Relaxed structures from a DFT study of C on O's site in ZrO2 (Pca21)

They can include metastable forms and reference structures, such as a clean host or a free molecule. Learned potentials proposed many of the starting structures, and made any amorphous part.

A periodic cell (CO63Zr32), relaxed in r2SCAN:
96
Lattice="10.5722 0 0 5.2861 -10.1442 0 5.2861 0 -10.1948" pbc="T T T"
Zr 16.037 -8.959 -10.192
Zr 18.7 -6.257 -10.155
Zr 8.091 -1.172 -10.193
Zr 13.369 -1.187 -10.178
Zr 10.742 -8.909 -10.138
O 12.023 -5.272 -8.984
O 14.686 -4.904 -8.958
O 14.657 -9.945 -8.93
O 19.956 -9.937 -8.902
O 17.315 -5.239 -8.902
O 9.403 -4.836 -8.862
O 6.734 -0.155 -8.894
O 12.028 -0.137 -8.918
O 11.366 -2.802 -8.477
O 16.601 -7.956 -8.357
O 13.956 -7.245 -8.382
O 6.007 -2.863 -8.382
O 8.66 -2.181 -8.389
O 13.949 -2.122 -8.363
O 11.309 -7.891 -8.337
O 8.686 -7.234 -8.344
Zr 13.137 -3.941 -7.805
Zr 18.389 -8.928 -7.665
Zr 10.437 -1.18 -7.697
Zr 13.057 -8.907 -7.645
Zr 15.733 -6.256 -7.648
Zr 7.78 -3.876 -7.648
Zr 5.144 -1.166 -7.649
Zr 10.512 -6.096 -7.5
O 9.189 -9.921 -6.351
O 14.457 -9.926 -6.374
O 6.519 -5.275 -6.359
O 14.533 -4.886 -6.42
O 6.518 -0.163 -6.35
O 9.055 -4.895 -6.304
C 11.867 -4.809 -6.288
O 11.854 -0.305 -6.348
O 4.478 -2.22 -5.852
O 9.859 -2.167 -5.899
O 7.226 -8.012 -5.82
O 12.494 -7.892 -5.822
O 15.162 -7.274 -5.819
O 9.884 -7.218 -5.764
O 12.436 -3.516 -5.766
O 7.177 -2.843 -5.847
Zr 16.021 -8.987 -5.115
Zr 10.761 -8.925 -5.092
Zr 8.05 -6.306 -5.077
Zr 13.402 -6.188 -5.109
Zr 5.452 -3.902 -5.124
Zr 8.094 -1.151 -5.123
Zr 13.448 -1.118 -5.062
Zr 10.472 -3.821 -4.937
O 9.336 -9.99 -3.85
O 14.638 -9.968 -3.815
O 6.675 -5.266 -3.83
O 14.629 -4.875 -3.824
O 6.728 -0.194 -3.811
O 11.992 -0.198 -3.8
O 11.949 -5.304 -3.743
O 9.267 -4.971 -3.745
O 8.707 -2.282 -3.392
O 5.983 -7.956 -3.294
O 8.633 -7.31 -3.254
O 6.001 -2.874 -3.292
O 3.356 -2.205 -3.311
O 11.26 -8.007 -3.233
O 13.906 -7.254 -3.249
O 11.292 -2.855 -3.213
Zr 5.106 -6.264 -2.56
Zr 7.743 -3.905 -2.552
Zr 13.034 -3.913 -2.561
Zr 7.742 -8.967 -2.531
Zr 13.062 -8.952 -2.532
Zr 10.429 -6.283 -2.526
Zr 5.131 -1.196 -2.543
Zr 10.405 -1.157 -2.515
O 9.138 -9.964 -1.287
O 14.413 -9.966 -1.256
O 6.499 -5.257 -1.295
O 3.858 -4.883 -1.254
O 9.152 -4.882 -1.266
O 6.494 -0.187 -1.263
O 11.796 -5.261 -1.235
O 1.194 -0.168 -1.237
O 7.229 -2.872 -0.765
O 7.226 -7.953 -0.727
O 12.527 -7.943 -0.701
O 4.589 -7.259 -0.733
O 9.883 -7.27 -0.712
O 1.944 -2.867 -0.729
O 4.575 -2.189 -0.748
O 9.85 -2.192 -0.732
Zr 8.11 -6.267 -0.032
Zr 5.449 -3.886 -0.017
Zr 10.76 -3.877 -0.02

A periodic cell (CO63Zr32, charge +2), relaxed in r2SCAN:
96
Lattice="10.5722 0 0 5.2861 -10.1442 0 5.2861 0 -10.1948" pbc="T T T"
Zr 10.752 -8.94 -10.181
Zr 10.727 -3.833 -10.171
Zr 13.353 -6.237 -10.14
O 17.276 -5.246 -8.977
O 14.632 -9.932 -8.946
O 19.925 -9.934 -8.931
O 9.342 -4.84 -8.927
O 14.652 -4.848 -8.93
O 6.711 -0.155 -8.919
O 11.994 -0.169 -8.937
O 12.008 -5.229 -8.741
O 16.601 -7.936 -8.382
O 5.981 -2.855 -8.436
O 11.301 -2.853 -8.37
O 8.638 -2.17 -8.397
O 13.921 -2.139 -8.393
O 11.285 -7.923 -8.295
O 8.685 -7.223 -8.309
O 13.925 -7.247 -8.329
Zr 18.358 -8.95 -7.67
Zr 10.4 -6.175 -7.694
Zr 15.702 -6.238 -7.69
Zr 7.723 -3.848 -7.674
Zr 5.145 -1.156 -7.688
Zr 10.407 -1.142 -7.695
Zr 13.072 -8.96 -7.639
Zr 13.113 -3.768 -7.622
O 14.492 -9.951 -6.404
O 9.216 -9.895 -6.366
O 6.43 -5.232 -6.371
O 14.349 -4.954 -6.374
O 9.033 -4.895 -6.383
O 6.517 -0.254 -6.379
O 11.854 -0.209 -6.382
O 15.269 -7.318 -5.858
O 4.487 -2.241 -5.913
O 9.814 -2.143 -5.91
O 7.358 -7.956 -5.812
O 12.421 -3.003 -5.795
O 7.173 -2.877 -5.827
O 12.643 -8.188 -5.686
O 10.34 -6.916 -5.567
C 11.38 -5.875 -5.578
Zr 10.799 -9.033 -5.055
Zr 16.068 -9.012 -5.095
Zr 13.543 -6.436 -5.099
Zr 7.996 -6.188 -5.066
Zr 5.396 -3.876 -5.092
Zr 8.091 -1.162 -5.145
Zr 13.385 -1.192 -5.135
Zr 10.524 -3.776 -5.022
O 11.758 -5.49 -4.232
O 9.338 -9.994 -3.842
O 14.641 -9.972 -3.84
O 6.662 -5.263 -3.791
O 9.256 -4.901 -3.78
O 14.588 -4.904 -3.803
O 6.692 -0.216 -3.829
O 11.995 -0.234 -3.82
O 8.683 -2.242 -3.359
O 5.99 -7.967 -3.271
O 8.619 -7.304 -3.316
O 5.975 -2.884 -3.278
O 3.355 -2.193 -3.313
O 11.256 -8.028 -3.183
O 13.936 -7.263 -3.188
O 11.284 -2.964 -3.211
Zr 7.75 -8.984 -2.551
Zr 13.056 -8.977 -2.545
Zr 5.132 -6.258 -2.5
Zr 10.309 -6.33 -2.532
Zr 7.742 -3.866 -2.528
Zr 13.101 -3.84 -2.528
Zr 5.121 -1.174 -2.547
Zr 10.41 -1.188 -2.548
O 11.803 -5.27 -1.443
O 9.15 -9.954 -1.286
O 14.453 -9.957 -1.287
O 3.864 -4.875 -1.258
O 9.12 -4.903 -1.26
O 1.214 -0.185 -1.266
O 6.517 -0.188 -1.281
O 6.493 -5.245 -1.191
O 9.847 -2.2 -0.752
O 12.531 -7.964 -0.697
O 7.223 -7.939 -0.716
O 4.594 -7.236 -0.668
O 9.838 -7.245 -0.691
O 1.957 -2.888 -0.743
O 7.215 -2.853 -0.732
O 4.564 -2.182 -0.743
Zr 10.728 -3.905 -0.073
Zr 10.749 -8.953 -0.012
Zr 13.38 -6.25 -0.015
Zr 2.796 -1.161 -0.006
Zr 8.087 -1.149 -0.026

A periodic cell (CO63Zr32, charge +4), relaxed in r2SCAN:
96
Lattice="10.5722 0 0 5.2861 -10.1442 0 5.2861 0 -10.1948" pbc="T T T"
Zr 10.741 -8.962 -10.184
Zr 16.037 -8.944 -10.191
Zr 10.757 -3.844 -10.172
Zr 13.356 -6.248 -10.124
Zr 8.088 -1.1 -10.147
O 17.242 -5.257 -8.985
O 9.282 -4.785 -8.954
O 14.61 -9.896 -8.92
O 19.931 -9.938 -8.908
O 14.632 -4.844 -8.899
O 6.713 -0.151 -8.894
O 11.988 -0.142 -8.928
O 11.977 -5.192 -8.762
O 11.324 -2.772 -8.464
O 11.296 -7.918 -8.397
O 16.562 -7.934 -8.361
O 8.593 -7.235 -8.363
O 5.969 -2.866 -8.384
O 8.666 -2.145 -8.404
O 13.94 -2.14 -8.395
O 13.93 -7.217 -8.331
Zr 10.309 -6.22 -7.828
Zr 13.048 -8.903 -7.681
Zr 15.712 -6.221 -7.666
Zr 7.747 -3.846 -7.69
Zr 13.11 -3.762 -7.654
Zr 5.154 -1.156 -7.656
Zr 10.41 -1.125 -7.69
Zr 18.332 -8.95 -7.644
O 14.411 -9.844 -6.355
O 6.504 -5.219 -6.362
O 9.197 -4.862 -6.358
O 11.806 -0.193 -6.371
O 9.155 -9.934 -6.339
O 14.398 -4.88 -6.338
O 6.521 -0.072 -6.349
C 11.334 -6.519 -5.867
O 12.37 -3.021 -5.851
O 7.195 -2.808 -5.893
O 4.52 -2.209 -5.905
O 9.837 -2.09 -5.927
O 7.29 -7.937 -5.799
O 12.302 -7.616 -5.808
O 15.183 -7.293 -5.812
O 10.062 -7.177 -5.705
Zr 8.107 -1.134 -5.155
Zr 16.074 -9 -5.073
Zr 8.067 -6.198 -5.077
Zr 5.483 -3.817 -5.092
Zr 13.35 -1.245 -5.149
Zr 10.682 -9.092 -4.998
Zr 13.732 -6.241 -4.913
Zr 10.507 -3.635 -4.876
O 11.644 -5.656 -4.783
O 9.336 -10.018 -3.806
O 14.639 -9.992 -3.806
O 6.748 -5.256 -3.774
O 6.723 -0.198 -3.824
O 12.003 -0.24 -3.816
O 9.347 -4.952 -3.736
O 14.715 -4.874 -3.73
O 8.891 -2.391 -3.537
O 3.453 -2.215 -3.43
O 6.004 -7.987 -3.254
O 8.654 -7.33 -3.314
O 6.109 -2.828 -3.333
O 11.285 -8.012 -3.222
O 13.986 -7.261 -3.171
O 11.449 -2.962 -3.193
Zr 5.153 -1.192 -2.553
Zr 7.768 -8.981 -2.536
Zr 13.057 -8.98 -2.52
Zr 10.353 -6.352 -2.492
Zr 7.802 -3.881 -2.524
Zr 10.435 -1.186 -2.524
Zr 5.226 -6.288 -2.427
Zr 13.301 -3.62 -2.224
O 11.863 -5.21 -1.493
O 9.189 -9.978 -1.26
O 14.457 -9.973 -1.275
O 1.239 -0.207 -1.253
O 6.516 -0.194 -1.267
O 6.54 -5.234 -1.176
O 3.929 -4.954 -1.225
O 9.136 -4.911 -1.227
O 4.36 -2.38 -0.969
O 7.161 -2.804 -0.794
O 9.793 -2.235 -0.808
O 12.498 -7.952 -0.735
O 7.227 -7.938 -0.74
O 9.846 -7.238 -0.688
O 4.598 -7.248 -0.627
O 1.874 -2.83 -0.58
Zr 13.34 -6.256 -0.041
Zr 10.696 -3.909 -0.043
Zr 8.084 -1.149 -0.004

A periodic cell (CO63Zr32, charge -1, atomic moments summing to 0.7 μB), relaxed in r2SCAN:
96
Lattice="10.5722 0 0 5.2861 -10.1442 0 5.2861 0 -10.1948" pbc="T T T"
Zr 10.735 -8.96 -10.183
Zr 13.379 -6.249 -10.192
Zr 13.371 -1.192 -10.179
O 14.643 -9.96 -8.915
O 19.931 -9.954 -8.914
O 11.985 -5.259 -8.914
O 17.279 -5.257 -8.931
O 9.335 -4.857 -8.934
O 14.641 -4.897 -8.931
O 6.716 -0.191 -8.914
O 12.003 -0.17 -8.916
O 11.277 -7.977 -8.353
O 16.554 -7.956 -8.374
O 8.587 -7.264 -8.383
O 13.923 -7.264 -8.369
O 5.992 -2.887 -8.375
O 11.296 -2.844 -8.426
O 8.635 -2.186 -8.376
O 13.928 -2.175 -8.362
Zr 10.392 -6.245 -7.665
Zr 15.709 -6.243 -7.667
Zr 7.771 -3.891 -7.66
Zr 10.417 -1.183 -7.655
Zr 13.049 -8.954 -7.633
Zr 18.336 -8.957 -7.647
Zr 13.036 -3.905 -7.582
Zr 5.117 -1.19 -7.649
O 9.147 -9.953 -6.371
O 14.438 -9.959 -6.37
O 6.52 -5.272 -6.376
C 11.832 -5.338 -6.363
O 9.104 -4.891 -6.372
O 14.525 -4.847 -6.378
O 6.503 -0.212 -6.37
O 11.778 -0.168 -6.369
O 9.842 -2.185 -5.854
O 7.214 -7.961 -5.814
O 9.838 -7.29 -5.812
O 15.167 -7.268 -5.849
O 7.217 -2.882 -5.825
O 12.48 -2.791 -5.847
O 4.58 -2.179 -5.81
O 12.556 -8.049 -5.744
Zr 10.752 -8.956 -5.102
Zr 16.015 -8.962 -5.102
Zr 8.089 -6.259 -5.106
Zr 13.428 -6.252 -5.131
Zr 5.462 -3.889 -5.112
Zr 10.726 -3.881 -5.132
Zr 8.088 -1.177 -5.109
Zr 13.385 -1.157 -5.097
O 14.642 -9.962 -3.819
O 9.359 -9.946 -3.808
O 6.704 -5.261 -3.821
O 11.984 -5.274 -3.831
O 9.346 -4.89 -3.829
O 14.639 -4.884 -3.825
O 6.711 -0.206 -3.808
O 11.999 -0.178 -3.815
O 5.991 -7.951 -3.269
O 11.269 -7.966 -3.254
O 8.628 -7.257 -3.259
O 5.994 -2.884 -3.269
O 11.291 -2.873 -3.267
O 3.354 -2.187 -3.274
O 8.645 -2.197 -3.287
O 13.93 -7.263 -3.217
Zr 13.047 -8.962 -2.55
Zr 10.408 -6.25 -2.569
Zr 7.768 -3.889 -2.564
Zr 13.045 -3.89 -2.57
Zr 5.125 -1.181 -2.553
Zr 7.765 -8.953 -2.544
Zr 5.118 -6.253 -2.545
Zr 10.409 -1.187 -2.549
O 9.135 -9.957 -1.265
O 14.419 -9.961 -1.264
O 6.506 -5.258 -1.265
O 11.783 -5.255 -1.282
O 3.856 -4.882 -1.282
O 9.144 -4.881 -1.278
O 1.208 -0.184 -1.267
O 6.489 -0.184 -1.261
O 7.221 -7.954 -0.715
O 12.501 -7.953 -0.723
O 9.861 -7.255 -0.724
O 4.588 -7.25 -0.696
O 1.932 -2.883 -0.729
O 7.224 -2.874 -0.748
O 4.571 -2.189 -0.733
O 9.861 -2.19 -0.726
Zr 10.726 -8.954 0
Zr 13.373 -6.254 -0.015
Zr 5.451 -3.877 -0.005
Zr 10.725 -3.889 -0.008
Zr 2.799 -1.185 -0.001

A periodic cell (CO63Zr32, charge +1, atomic moments summing to 0.6 μB), relaxed in r2SCAN:
96
Lattice="10.5722 0 0 5.2861 -10.1442 0 5.2861 0 -10.1948" pbc="T T T"
Zr 10.739 -8.927 -10.159
Zr 18.691 -6.257 -10.165
Zr 10.739 -3.882 -10.188
Zr 13.377 -1.18 -10.184
O 14.7 -4.907 -8.955
O 14.654 -9.95 -8.933
O 19.95 -9.934 -8.904
O 12.027 -5.279 -8.937
O 17.314 -5.248 -8.902
O 9.396 -4.861 -8.867
O 6.731 -0.159 -8.899
O 12.02 -0.154 -8.92
O 16.607 -7.957 -8.362
O 13.961 -7.251 -8.38
O 6.002 -2.862 -8.392
O 11.369 -2.834 -8.437
O 8.669 -2.194 -8.394
O 13.955 -2.122 -8.374
O 11.295 -7.896 -8.348
O 8.695 -7.228 -8.323
Zr 13.196 -3.935 -7.823
Zr 13.061 -8.918 -7.659
Zr 18.376 -8.946 -7.662
Zr 5.152 -1.164 -7.652
Zr 10.436 -1.185 -7.7
Zr 15.737 -6.266 -7.644
Zr 7.769 -3.875 -7.645
Zr 10.445 -6.17 -7.549
O 9.199 -9.911 -6.353
O 14.456 -9.91 -6.377
O 14.484 -4.9 -6.404
O 11.862 -0.299 -6.353
O 6.52 -0.144 -6.353
O 6.495 -5.264 -6.35
O 9.038 -4.882 -6.301
C 11.84 -4.681 -6.246
O 12.474 -7.847 -5.862
O 7.162 -2.829 -5.855
O 4.462 -2.229 -5.867
O 9.846 -2.143 -5.899
O 7.228 -8.009 -5.823
O 15.173 -7.274 -5.803
O 9.889 -7.201 -5.776
O 12.339 -3.43 -5.835
Zr 16.031 -8.996 -5.108
Zr 10.758 -8.92 -5.094
Zr 8.043 -6.298 -5.075
Zr 13.441 -6.24 -5.074
Zr 5.45 -3.889 -5.11
Zr 8.088 -1.14 -5.13
Zr 13.458 -1.099 -5.062
Zr 10.412 -3.761 -4.862
O 9.344 -9.989 -3.85
O 14.632 -9.974 -3.815
O 6.679 -5.264 -3.814
O 11.954 -5.286 -3.794
O 14.639 -4.879 -3.814
O 6.726 -0.189 -3.815
O 11.994 -0.201 -3.801
O 9.254 -4.985 -3.728
O 8.735 -2.316 -3.426
O 5.987 -7.961 -3.285
O 11.28 -7.994 -3.25
O 8.646 -7.324 -3.269
O 13.922 -7.259 -3.261
O 6.015 -2.869 -3.288
O 3.361 -2.218 -3.328
O 11.303 -2.858 -3.181
Zr 13.053 -3.918 -2.554
Zr 7.75 -8.966 -2.53
Zr 13.061 -8.961 -2.532
Zr 5.126 -6.263 -2.543
Zr 10.428 -6.291 -2.528
Zr 7.744 -3.907 -2.533
Zr 5.134 -1.197 -2.541
Zr 10.409 -1.15 -2.513
O 9.145 -9.971 -1.289
O 14.427 -9.963 -1.259
O 6.504 -5.259 -1.269
O 11.808 -5.273 -1.255
O 3.863 -4.889 -1.251
O 9.158 -4.889 -1.257
O 6.505 -0.189 -1.27
O 1.204 -0.179 -1.24
O 7.224 -7.957 -0.725
O 12.526 -7.95 -0.705
O 4.584 -7.263 -0.727
O 9.877 -7.278 -0.72
O 1.956 -2.881 -0.724
O 7.233 -2.877 -0.743
O 4.583 -2.194 -0.745
O 9.849 -2.195 -0.742
Zr 10.749 -8.967 -0.003
Zr 8.111 -6.275 -0.022
Zr 10.771 -3.877 -0.033
Zr 2.809 -1.18 0

A periodic cell (CO63Zr32, charge +3, atomic moments summing to 0.7 μB), relaxed in r2SCAN:
96
Lattice="10.5722 0 0 5.2861 -10.1442 0 5.2861 0 -10.1948" pbc="T T T"
Zr 10.753 -8.945 -10.18
Zr 10.743 -3.839 -10.174
Zr 8.088 -1.134 -10.178
Zr 13.354 -6.245 -10.125
O 17.264 -5.256 -8.976
O 14.629 -9.923 -8.943
O 19.924 -9.932 -8.927
O 9.331 -4.833 -8.933
O 14.643 -4.844 -8.919
O 11.991 -0.16 -8.936
O 6.71 -0.15 -8.908
O 11.995 -5.225 -8.721
O 16.595 -7.939 -8.371
O 5.971 -2.861 -8.427
O 11.313 -2.823 -8.414
O 8.648 -2.162 -8.398
O 13.921 -2.132 -8.395
O 11.277 -7.914 -8.308
O 8.661 -7.225 -8.32
O 13.924 -7.237 -8.308
Zr 18.353 -8.954 -7.66
Zr 10.355 -6.182 -7.733
Zr 15.708 -6.234 -7.69
Zr 7.721 -3.843 -7.679
Zr 5.147 -1.16 -7.687
Zr 10.412 -1.132 -7.705
Zr 13.061 -8.94 -7.635
Zr 13.111 -3.753 -7.625
O 9.217 -9.9 -6.361
O 14.482 -9.924 -6.393
O 6.427 -5.227 -6.361
O 14.329 -4.958 -6.366
O 9.042 -4.885 -6.378
O 6.52 -0.226 -6.37
O 11.85 -0.216 -6.38
O 4.47 -2.256 -5.932
O 9.819 -2.128 -5.935
O 7.354 -7.966 -5.8
O 15.279 -7.302 -5.82
O 12.376 -3.025 -5.802
O 7.168 -2.86 -5.849
O 12.606 -8.096 -5.702
O 10.25 -6.95 -5.573
C 11.226 -5.951 -5.551
Zr 8.092 -1.159 -5.162
Zr 16.075 -9.026 -5.084
Zr 13.61 -6.428 -5.07
Zr 7.991 -6.196 -5.064
Zr 5.401 -3.863 -5.085
Zr 13.385 -1.202 -5.145
Zr 10.793 -9.047 -5.044
Zr 10.491 -3.667 -4.917
O 11.679 -5.614 -4.297
O 9.341 -9.997 -3.843
O 14.638 -9.993 -3.829
O 6.669 -5.267 -3.78
O 9.268 -4.933 -3.769
O 14.601 -4.912 -3.787
O 6.707 -0.223 -3.831
O 11.994 -0.249 -3.817
O 8.801 -2.347 -3.479
O 3.391 -2.198 -3.366
O 5.992 -7.985 -3.259
O 8.617 -7.306 -3.295
O 6.019 -2.868 -3.299
O 11.247 -8.058 -3.171
O 13.952 -7.273 -3.204
O 11.351 -2.973 -3.186
Zr 5.131 -1.173 -2.553
Zr 7.761 -8.985 -2.546
Zr 13.056 -8.981 -2.539
Zr 5.15 -6.274 -2.483
Zr 10.32 -6.346 -2.508
Zr 7.756 -3.882 -2.528
Zr 10.417 -1.181 -2.528
Zr 13.186 -3.759 -2.399
O 11.827 -5.254 -1.46
O 9.17 -9.959 -1.281
O 14.457 -9.97 -1.287
O 9.124 -4.911 -1.25
O 1.229 -0.199 -1.26
O 6.521 -0.2 -1.276
O 6.509 -5.254 -1.18
O 3.893 -4.91 -1.237
O 7.204 -2.842 -0.763
O 4.5 -2.254 -0.829
O 9.83 -2.217 -0.777
O 7.234 -7.951 -0.705
O 12.527 -7.967 -0.71
O 4.591 -7.251 -0.663
O 9.848 -7.234 -0.662
O 1.942 -2.877 -0.673
Zr 10.714 -3.913 -0.065
Zr 10.754 -8.95 -0.011
Zr 13.367 -6.261 -0.02
Zr 8.087 -1.154 -0.019

A periodic cell (CO63Zr32, charge +4), relaxed in r2SCAN:
96
Lattice="10.5722 0 0 5.2861 -10.1442 0 5.2861 0 -10.1948" pbc="T T T"
Zr 8.066 -1.143 -10.171
O 11.962 -10.135 -8.891
O 19.931 -9.908 -8.928
O 11.886 -5.882 -8.916
O 17.301 -5.237 -8.883
O 14.585 -5.02 -8.946
O 9.329 -4.833 -8.873
O 11.994 -0.222 -8.911
O 14.67 -9.944 -8.843
O 13.442 -7.349 -8.479
O 13.941 -2.165 -8.458
O 16.551 -7.919 -8.417
O 8.756 -7.338 -8.398
C 12.168 -7.058 -8.417
O 11.369 -3.053 -8.367
O 6.012 -2.829 -8.411
O 8.652 -2.157 -8.378
Zr 5.09 -1.157 -7.689
Zr 18.302 -8.983 -7.646
Zr 15.775 -6.211 -7.617
Zr 7.737 -3.831 -7.637
Zr 10.46 -1.282 -7.637
Zr 10.163 -6.153 -7.462
Zr 13.153 -9.21 -7.435
Zr 13.203 -3.679 -7.392
O 9.162 -9.96 -6.364
O 11.774 -5.21 -6.404
O 11.787 -0.192 -6.36
O 14.472 -10.132 -6.296
O 6.447 -5.258 -6.33
O 14.434 -4.977 -6.34
O 9.033 -4.913 -6.308
O 6.506 -0.254 -6.349
O 15.015 -7.434 -6.051
O 4.402 -2.342 -6.03
O 12.456 -7.996 -5.852
O 7.177 -7.931 -5.871
O 9.823 -2.303 -5.871
O 9.806 -7.277 -5.753
O 7.155 -2.887 -5.818
O 12.446 -2.812 -5.756
Zr 10.733 -8.978 -5.067
Zr 16.012 -8.967 -5.086
Zr 13.363 -6.306 -5.086
Zr 5.408 -3.874 -5.068
Zr 10.711 -3.908 -5.05
Zr 13.377 -1.117 -5.052
Zr 8.012 -6.297 -4.981
Zr 8.085 -1.284 -5.01
O 14.654 -9.979 -3.805
O 9.347 -9.939 -3.795
O 12.018 -5.272 -3.822
O 6.68 -5.228 -3.773
O 9.354 -4.91 -3.822
O 14.633 -4.907 -3.806
O 6.705 -0.184 -3.812
O 12.001 -0.17 -3.797
O 6.034 -7.896 -3.354
O 11.309 -7.939 -3.304
O 13.98 -7.299 -3.34
O 11.296 -2.902 -3.26
O 6.011 -2.823 -3.319
O 3.4 -2.201 -3.317
O 8.677 -2.212 -3.259
O 8.631 -7.218 -3.163
Zr 13.058 -8.953 -2.566
Zr 10.483 -6.232 -2.584
Zr 7.744 -3.858 -2.555
Zr 10.441 -1.207 -2.555
Zr 7.761 -8.944 -2.516
Zr 5.125 -6.252 -2.527
Zr 13.068 -3.873 -2.546
Zr 5.128 -1.155 -2.54
O 14.455 -9.946 -1.291
O 11.816 -5.255 -1.253
O 3.872 -4.877 -1.252
O 9.225 -4.796 -1.338
O 1.22 -0.187 -1.266
O 6.519 -0.179 -1.273
O 9.14 -9.947 -1.23
O 6.532 -5.217 -1.22
O 7.147 -7.914 -0.752
O 7.178 -2.853 -0.759
O 12.506 -7.943 -0.742
O 4.56 -7.267 -0.743
O 9.864 -7.269 -0.734
O 1.939 -2.848 -0.728
O 4.553 -2.169 -0.716
O 9.871 -2.165 -0.718
Zr 8.213 -6.198 -0.272
Zr 5.376 -9.007 -0.124
Zr 10.76 -8.984 -0.001
Zr 13.379 -6.246 0.001
Zr 10.752 -3.865 -0.007
Zr 5.394 -3.815 -0.021
Zr 8.091 -1.184 -0.049

A periodic cell (CO63Zr32, charge +4), relaxed in r2SCAN:
96
Lattice="10.5722 0 0 5.2861 -10.1442 0 5.2861 0 -10.1948" pbc="T T T"
O 12.223 -7.714 -10.174
Zr 13.301 -1.244 -10.177
Zr 8.067 -1.115 -10.149
O 19.847 -10.007 -8.885
C 12.203 -7.503 -8.874
O 11.97 -5.258 -8.943
O 17.343 -5.231 -8.901
O 9.34 -4.864 -8.914
O 14.661 -4.948 -8.93
O 11.968 -0.169 -8.899
O 6.608 -0.057 -8.863
O 14.636 -9.903 -8.839
O 8.868 -7.41 -8.507
O 16.573 -7.884 -8.417
O 13.443 -7.31 -8.418
O 6.019 -2.878 -8.351
O 11.271 -2.896 -8.407
O 13.909 -2.236 -8.367
O 8.597 -2.106 -8.343
Zr 18.309 -8.972 -7.624
Zr 10.344 -6.175 -7.612
Zr 15.812 -6.195 -7.591
Zr 13.034 -3.895 -7.62
Zr 7.798 -3.842 -7.628
Zr 5.08 -1.22 -7.645
Zr 10.444 -1.226 -7.629
Zr 13.119 -9.245 -7.398
O 9.139 -9.974 -6.363
O 6.516 -5.258 -6.368
O 11.792 -5.289 -6.366
O 9.148 -4.938 -6.384
O 14.444 -4.93 -6.393
O 6.512 -0.282 -6.317
O 11.777 -0.178 -6.349
O 14.469 -10.093 -6.239
O 15.069 -7.382 -5.995
O 12.435 -7.993 -5.891
O 9.834 -7.317 -5.894
O 7.181 -7.938 -5.843
O 7.238 -2.949 -5.759
O 12.496 -2.902 -5.846
O 9.852 -2.281 -5.844
O 4.565 -2.215 -5.842
Zr 10.717 -8.982 -5.09
Zr 8.097 -6.29 -5.071
Zr 13.368 -6.284 -5.137
Zr 5.422 -3.89 -5.095
Zr 10.741 -3.913 -5.075
Zr 13.377 -1.224 -5.116
Zr 16.011 -8.97 -5.046
Zr 8.106 -1.299 -4.975
O 6.683 -5.277 -3.857
O 9.349 -9.976 -3.809
O 12.015 -5.284 -3.815
O 9.355 -4.934 -3.84
O 14.618 -4.908 -3.849
O 6.717 -0.192 -3.791
O 12.02 -0.228 -3.82
O 14.684 -9.997 -3.748
O 13.975 -7.334 -3.407
O 6.07 -7.957 -3.254
O 11.284 -7.947 -3.313
O 6.009 -2.872 -3.281
O 11.297 -2.891 -3.28
O 3.378 -2.206 -3.293
O 8.654 -7.277 -3.248
O 8.694 -2.216 -3.207
Zr 7.829 -9.043 -2.666
Zr 13.034 -8.958 -2.565
Zr 5.104 -6.268 -2.607
Zr 10.463 -6.251 -2.563
Zr 7.742 -3.906 -2.627
Zr 13.067 -3.888 -2.572
Zr 5.122 -1.202 -2.521
Zr 10.457 -1.206 -2.498
O 6.48 -10.1 -1.256
O 6.572 -5.307 -1.326
O 11.826 -5.234 -1.255
O 3.892 -4.89 -1.283
O 9.269 -4.708 -1.346
O 14.342 -9.996 -1.25
O 9.098 -9.903 -1.233
O 6.463 -0.185 -1.244
O 4.502 -7.32 -0.86
O 12.426 -7.902 -0.78
O 1.919 -2.775 -0.773
O 9.718 -7.234 -0.722
O 7.215 -2.942 -0.744
O 4.548 -2.156 -0.688
O 9.902 -2.098 -0.63
Zr 8.224 -5.936 -0.131
Zr 5.151 -9.043 -0.034
Zr 10.726 -8.943 0.001
Zr 13.38 -6.243 -0.026
Zr 5.429 -3.883 -0.038
Zr 10.815 -3.814 -0.003
